Relaxed structures: Ti3Cu4Al

In Ti3Cu4Al, one Al atom in 4 was replaced by Zn or Ge. All runs used one cell of 32 atoms, in which the atoms and the lattice relaxed.

Zn substituting for Al in Ti3Cu4Al (Pmm2), 1 in 4, relaxed in r2SCAN:
{"group": "Fmm2", "cell": {"a": 12.07, "b": 12.408, "c": 11.797}, "sites": [["Al", "4a", 0, 0, 0.7997], ["Al", "8d", 0.2482, 0, 0.7983], ["Cu", "4a", 0, 0, 0.0719], ["Cu", "4a", 0, 0, 0.5722], ["Cu", "8b", 0.25, 0.25, 0.0716], ["Cu", "8c", 0, 0.2488, 0.0714], ["Cu", "8d", 0.2492, 0, 0.5727], ["Cu", "16e", 0.1242, 0.1226, 0.6805], ["Cu", "16e", 0.1243, 0.1211, 0.1822], ["Ti", "8b", 0.25, 0.25, 0.3026], ["Ti", "8c", 0, 0.2487, 0.8025], ["Ti", "16e", 0.1244, 0.1248, 0.4452], ["Ti", "16e", 0.1253, 0.1241, 0.946], ["Zn", "4a", 0, 0, 0.3022]]}

Zn substituting for Al in Ti3Cu4Al (Pmm2), 1 in 4, relaxed in PBEsol:
{"group": "Fmm2", "cell": {"a": 11.994, "b": 12.34, "c": 11.731}, "sites": [["Al", "4a", 0, 0, 0.7995], ["Al", "8d", 0.2485, 0, 0.7981], ["Cu", "4a", 0, 0, 0.0715], ["Cu", "4a", 0, 0, 0.572], ["Cu", "8b", 0.25, 0.25, 0.0712], ["Cu", "8c", 0, 0.2488, 0.0709], ["Cu", "8d", 0.2491, 0, 0.5724], ["Cu", "16e", 0.1243, 0.1237, 0.6806], ["Cu", "16e", 0.1243, 0.1222, 0.1822], ["Ti", "8b", 0.25, 0.25, 0.3037], ["Ti", "8c", 0, 0.2488, 0.8036], ["Ti", "16e", 0.1244, 0.1247, 0.4451], ["Ti", "16e", 0.1254, 0.124, 0.9459], ["Zn", "4a", 0, 0, 0.3017]]}

Zn substituting for Al in Ti3Cu4Al (Pmm2), 1 in 4, relaxed in HSE06:
{"group": "Fmm2", "cell": {"a": 12.067, "b": 12.58, "c": 11.821}, "sites": [["Al", "4a", 0, 0, 0.8029], ["Al", "8d", 0.2487, 0, 0.8022], ["Cu", "4a", 0, 0, 0.07], ["Cu", "4a", 0, 0, 0.5693], ["Cu", "8b", 0.25, 0.25, 0.0722], ["Cu", "8c", 0, 0.2486, 0.0722], ["Cu", "8d", 0.2492, 0, 0.5702], ["Cu", "16e", 0.1243, 0.1208, 0.681], ["Cu", "16e", 0.1248, 0.1199, 0.1826], ["Ti", "8b", 0.25, 0.25, 0.303], ["Ti", "8c", 0, 0.2483, 0.8028], ["Ti", "16e", 0.1244, 0.1268, 0.4439], ["Ti", "16e", 0.1252, 0.1252, 0.9442], ["Zn", "4a", 0, 0, 0.306]]}

Ge substituting for Al in Ti3Cu4Al (Pmm2), 1 in 4, relaxed in r2SCAN:
{"group": "Fmm2", "cell": {"a": 12.123, "b": 12.267, "c": 11.876}, "sites": [["Al", "4a", 0, 0, 0.7991], ["Al", "8d", 0.2458, 0, 0.7982], ["Cu", "4a", 0, 0, 0.0746], ["Cu", "4a", 0, 0, 0.577], ["Cu", "8b", 0.25, 0.25, 0.0707], ["Cu", "8c", 0, 0.2498, 0.0705], ["Cu", "8d", 0.2487, 0, 0.5737], ["Cu", "16e", 0.1245, 0.1247, 0.6803], ["Cu", "16e", 0.1255, 0.122, 0.1814], ["Ge", "4a", 0, 0, 0.3054], ["Ti", "8b", 0.25, 0.25, 0.3029], ["Ti", "8c", 0, 0.2494, 0.3024], ["Ti", "16e", 0.1247, 0.1226, 0.4444], ["Ti", "16e", 0.125, 0.124, 0.9458]]}

Ge substituting for Al in Ti3Cu4Al (Pmm2), 1 in 4, relaxed in PBEsol:
{"group": "Fmm2", "cell": {"a": 12.046, "b": 12.214, "c": 11.796}, "sites": [["Al", "4a", 0, 0, 0.799], ["Al", "8d", 0.2462, 0, 0.798], ["Cu", "4a", 0, 0, 0.0741], ["Cu", "4a", 0, 0, 0.5764], ["Cu", "8b", 0.25, 0.25, 0.0702], ["Cu", "8c", 0, 0.2498, 0.0699], ["Cu", "8d", 0.2488, 0, 0.5732], ["Cu", "16e", 0.1246, 0.1256, 0.6804], ["Cu", "16e", 0.1254, 0.1231, 0.1814], ["Ge", "4a", 0, 0, 0.3047], ["Ti", "8b", 0.25, 0.25, 0.304], ["Ti", "8c", 0, 0.2493, 0.3036], ["Ti", "16e", 0.1246, 0.1225, 0.4444], ["Ti", "16e", 0.1251, 0.124, 0.9458]]}

Ge substituting for Al in Ti3Cu4Al (Pmm2), 1 in 4, relaxed in HSE06:
{"group": "Fmm2", "cell": {"a": 12.145, "b": 12.4, "c": 11.894}, "sites": [["Al", "4a", 0, 0, 0.8031], ["Al", "8d", 0.2459, 0, 0.8017], ["Cu", "4a", 0, 0, 0.0708], ["Cu", "4a", 0, 0, 0.5743], ["Cu", "8b", 0.25, 0.25, 0.0718], ["Cu", "8c", 0, 0.25, 0.071], ["Cu", "8d", 0.2489, 0, 0.5713], ["Cu", "16e", 0.1244, 0.1226, 0.6806], ["Cu", "16e", 0.1246, 0.1199, 0.1819], ["Ge", "4a", 0, 0, 0.3116], ["Ti", "8b", 0.25, 0.25, 0.3024], ["Ti", "8c", 0, 0.2495, 0.3023], ["Ti", "16e", 0.1251, 0.1255, 0.9441], ["Ti", "16e", 0.1254, 0.1245, 0.4432]]}
